Relaxed structures: Hf3Co2Ge3

Films of Hf3Co2Ge3 with (001) faces were cut to different thicknesses. Each has the bulk's composition, and bare surfaces. Indices refer to the conventional cell of the ordered crystal (Cmcm). The in-plane lattice was held at the bulk's, and all atoms relaxed.

The (001) surface of Hf3Co2Ge3 (Cmcm), 6.6 Å film, relaxed in PBEsol (GPAW):
8
Lattice="5.2223 -0.0025 0 -1.4677 3.6323 0 0 0 18.5685" pbc="T T F"
Ge 0.327 2.245 6.552
Co 1.918 0.775 7.375
Hf 3.087 3.36 7.417
Ge 3.27 1.321 9.284
Hf 0.659 2.379 9.284
Co 1.918 0.775 11.193
Hf 3.087 3.36 11.152
Ge 0.327 2.245 12.017

The (001) surface of Hf3Co2Ge3 (Cmcm), 13.2 Å film, relaxed in PBEsol (GPAW):
16
Lattice="5.2223 -0.0025 0 -1.4677 3.6323 0 0 0 25.1482" pbc="T T F"
Ge 0.268 2.221 6.574
Co 1.883 0.761 7.348
Hf 3.013 3.33 7.357
Ge 3.221 1.302 9.251
Hf 0.599 2.355 9.314
Co 1.88 0.76 11.14
Hf 3.11 3.369 11.086
Ge 0.425 2.284 12.119
Ge 3.33 1.346 13.029
Co 1.874 2.87 14.008
Hf 0.644 0.26 14.062
Hf 3.155 1.275 15.834
Ge 0.533 2.328 15.898
Hf 0.741 0.3 17.791
Co 1.871 2.869 17.801
Ge 3.486 1.409 18.574

The (001) surface of Hf3Co2Ge3 (Cmcm), 19.7 Å film, relaxed in PBEsol (GPAW):
24
Lattice="5.2223 -0.0025 0 -1.4677 3.6323 0 0 0 31.7279" pbc="T T F"
Ge 0.288 2.229 6.561
Co 1.899 0.768 7.345
Hf 3.034 3.339 7.358
Ge 3.239 1.309 9.246
Hf 0.619 2.363 9.3
Hf 3.12 3.373 11.077
Co 1.914 0.774 11.151
Ge 0.428 2.286 12.088
Ge 3.359 1.357 13.05
Hf 0.669 0.27 14.038
Co 1.874 2.87 13.966
Hf 3.186 1.287 15.864
Ge 0.553 2.336 15.864
Hf 0.669 0.27 17.69
Co 1.874 2.87 17.762
Ge 3.359 1.357 18.678
Ge 0.428 2.286 19.64
Co 1.914 0.774 20.577
Hf 3.12 3.373 20.651
Hf 0.619 2.363 22.427
Ge 3.239 1.309 22.482
Co 1.899 0.768 24.383
Hf 3.034 3.339 24.37
Ge 0.288 2.229 25.167
